Relaxed structures: RbLi2CrO4

In RbLi2CrO4, the spins of the Cr atoms were started parallel, alternating in sign from one plane of Cr to the next, or absent. Indices refer to the conventional cell of the ordered crystal (I-42m). The atoms, the lattice and the sizes of the moments relaxed in each state.

RbLi2CrO4 (I-42m), spins ferromagnetic, relaxed in PBEsol (Quantum ESPRESSO):
{"group": "I-42m", "cell": {"a": 5.363, "c": 7.229}, "sites": [["Cr", "2b", 0, 0, 0.5], ["Li", "4d", 0, 0.5, 0.25], ["O", "8i", 0.1781, 0.1781, 0.3556], ["Rb", "2a", 0, 0, 0]]}

RbLi2CrO4 (I-42m), spins ferromagnetic, relaxed in r2SCAN (VASP):
{"group": "I-42m", "cell": {"a": 5.375, "c": 7.302}, "sites": [["Cr", "2b", 0, 0, 0.5], ["Li", "4d", 0, 0.5, 0.25], ["O", "8i", 0.1781, 0.1781, 0.3551], ["Rb", "2a", 0, 0, 0]]}

RbLi2CrO4 (I-42m), spins alternating (001) planes, relaxed in PBEsol (Quantum ESPRESSO):
{"group": "I-42m", "cell": {"a": 5.36, "c": 7.236}, "sites": [["Cr", "2b", 0, 0, 0.5], ["Li", "4d", 0, 0.5, 0.25], ["O", "8i", 0.178, 0.178, 0.6444], ["Rb", "2a", 0, 0, 0]]}

RbLi2CrO4 (I-42m), spins alternating (001) planes, relaxed in r2SCAN (VASP):
{"group": "I-42m", "cell": {"a": 5.375, "c": 7.293}, "sites": [["Cr", "2b", 0, 0, 0.5], ["Li", "4d", 0, 0.5, 0.25], ["O", "8i", 0.1781, 0.1781, 0.6451], ["Rb", "2a", 0, 0, 0]]}

RbLi2CrO4 (started in I-42m), spins alternating (110) planes, relaxed in PBEsol (Quantum ESPRESSO):
{"group": "Fmm2", "cell": {"a": 7.581, "b": 7.582, "c": 7.234}, "sites": [["Cr", "4a", 0, 0, 0.5], ["Li", "8b", 0.25, 0.25, 0.25], ["O", "8c", 0, 0.1781, 0.3556], ["O", "8d", 0.178, 0, 0.6444], ["Rb", "4a", 0, 0, 0.9999]]}

RbLi2CrO4 (started in I-42m), spins alternating (110) planes, relaxed in r2SCAN (VASP):
{"group": "Amm2", "cell": {"a": 7.596, "b": 7.601, "c": 7.301}, "sites": [["Cr", "2a", 0, 0, 0.5], ["Cr", "2b", 0.5, 0, 0.9999], ["Li", "8f", 0.2498, 0.2496, 0.7501], ["O", "4c", 0.1781, 0, 0.3552], ["O", "4c", 0.3219, 0, 0.8551], ["O", "4d", 0, 0.178, 0.6449], ["O", "4e", 0.5, 0.178, 0.1447], ["Rb", "2a", 0, 0, 0.0002], ["Rb", "2b", 0.5, 0, 0.4999]]}

RbLi2CrO4 (started in I-42m), spins alternating (101) planes, relaxed in PBEsol (Quantum ESPRESSO):
{"group": "C2", "cell": {"a": 9.003, "b": 5.36, "c": 5.361, "beta": 126.52}, "sites": [["Cr", "2b", 0, 0.5, 0.5], ["Li", "4c", 0.2499, 0, 0.7498], ["O", "4c", 0.1443, 0.6781, 0.8224], ["O", "4c", 0.1445, 0.3219, 0.4666], ["Rb", "2a", 0, 0.0001, 0]]}

RbLi2CrO4 (I-42m), no spin, relaxed in PBEsol (Quantum ESPRESSO):
{"group": "I-42m", "cell": {"a": 5.378, "c": 7.202}, "sites": [["Cr", "2b", 0, 0, 0.5], ["Li", "4d", 0, 0.5, 0.25], ["O", "8i", 0.1782, 0.1782, 0.3564], ["Rb", "2a", 0, 0, 0]]}

RbLi2CrO4 (I-42m), no spin, relaxed in r2SCAN (VASP):
{"group": "I-42m", "cell": {"a": 5.385, "c": 7.283}, "sites": [["Cr", "2b", 0, 0, 0.5], ["Li", "4d", 0, 0.5, 0.25], ["O", "8i", 0.1779, 0.1779, 0.3553], ["Rb", "2a", 0, 0, 0]]}
